Crystal record: ZrSi3C4 (Amm2)

This crystal was derived from TiSi3C4 (Amm2; itself made from SiC by substitution) by replacing Ti by Zr.

The geometry is from r2SCAN (VASP, 520 eV cutoff) under symmetry constraints. Single-point runs followed with the hybrid HSE06 (Quantum ESPRESSO).

Computing times, on virtual CPUs of a shared Intel Xeon server
Method | k-points | One run
r2SCAN (VASP) | 8×5×5 | not given
GLLB-SC (GPAW) | 8×5×5 | 44 s on 2 CPUs
MVS (VASP) | 8×5×5 | not given
LC-ωPBE (VASP) | 4×3×3 | not given
HSE06 (Quantum ESPRESSO) | 4×3×3 | not given
One run is the wall time to compute the 8-atom cell from scratch, at fixed geometry with those k-points, plus any analysis of its bands, orbitals and charges, which differs between methods.

The HSE06 k-mesh misses a band edge, which was reached by a step of 0.11 eV along the r2SCAN bands. The formation energy's elemental references include diamond-cubic C. A mobility here is the drift mobility that phonons alone allow, with no impurities, defects or alloy disorder; a Hall mobility can be 0.6 to 2 times that. It is from the Boltzmann equation at the r2SCAN geometry, with bands fitted to a separate HSE06 run and spin–orbit coupling added. The phonons and couplings are PBEsol's, as the program for them takes no meta-GGA. The phonons are adjusted to match the speeds of sound and zone-centre vibrations of r2SCAN (VASP), and PBEsol's permittivity is lowered by a rule tuned to measured ones. In tests with r2SCAN the mobility was 0.7 to 1.2 times the highest measured one for the purest crystals (Si, Ge, GaAs and InP). Across 33 crystals this ratio was typically 1.3, as it was with PBEsol, and between 0.8 and 5 in four cases out of five. A change of under about 10% can be numerical. For holes, two kinds of valley lie so close in energy that HSE06's usual error could change the mobility greatly.

The crystal is orthorhombic, Amm2 (No. 38), with a = 3.197 Å, b = 6.506 Å, c = 9.108 Å. Its sites are C 4d (0, 0.271, 0.241), 2b (1/2, 0, 0.520), 2b (1/2, 0, 0.000); Si 4e (1/2, 0.255, 0.126), 2a (0, 0, 0.872); Zr 2a (0, 0, 0.373).

Property | Method and value
Band gap (eV) | r2SCAN gives 1.17, HSE06 gives 1.75
Formation energy (eV/atom) | r2SCAN gives −0.119
Volume per atom (Å³) | r2SCAN gives 11.84
Electron mobility at 300 K (mean over directions), in cm²/(V s) | r2SCAN gives 540

In r2SCAN the gap is indirect; the valence edge is mainly C p and Zr d. LC-ωPBE typically makes a semiconductor's gap 4.5 eV too wide. The hybrid LC-ωPBE in the program VASP disagrees on the band gap, giving 6.59 eV.

At 0 K, r2SCAN finds no imaginary vibration at the zone centre.